Cu5As (R32)

Cu5As was derived from Au5Sb (R32; itself made from Au5Sn by substitution) by replacing Sb by As, then replacing Au by Cu.

The geometry is from PBEsol (GPAW, 550 eV cutoff) under symmetry constraints. Values from the machine-learned potential SevenNet-l3i5 follow a separate relaxation.

Computing times, on virtual CPUs of a shared server
Method | k-points | One run
PBEsol (GPAW) | 9×9×9 | 2.6 min on 2 CPUs
SevenNet-l3i5 | n/a | under 1 s on 1 CPU
One run is the wall time to compute the 6-atom cell from scratch, at fixed geometry with those k-points, plus any analysis of its bands, orbitals and charges, which differs between methods.

The density of states is a broadened average over interpolated bands, and can be 20% or more from the value at the Fermi level itself.

data_Cu5As
_symmetry_space_group_name_H-M 'R32'
_symmetry_Int_Tables_number 155
_cell_length_a 4.518
_cell_length_b 4.518
_cell_length_c 12.479
_cell_angle_alpha 90
_cell_angle_beta 90
_cell_angle_gamma 120
loop_
_atom_site_label
_atom_site_fract_x
_atom_site_fract_y
_atom_site_fract_z
As1 0 0 0
Cu1 0 0 0.3331
Cu2 0 0.6711 0.5

Property | Method and value
Formation energy (eV/atom) | PBEsol gives 0.032, SevenNet-l3i5 gives 0.049
Volume per atom (Å³) | PBEsol gives 12.25, SevenNet-l3i5 gives 12.65
Bulk modulus (GPa) | SevenNet-l3i5 gives 131
Density of states at E_F (states/eV per atom) | PBEsol gives 0.34

It has no band gap in PBEsol.

At 0 K, SevenNet-l3i5 finds no imaginary vibration in a supercell of 48 atoms. In PBEsol it is unstable against its elements.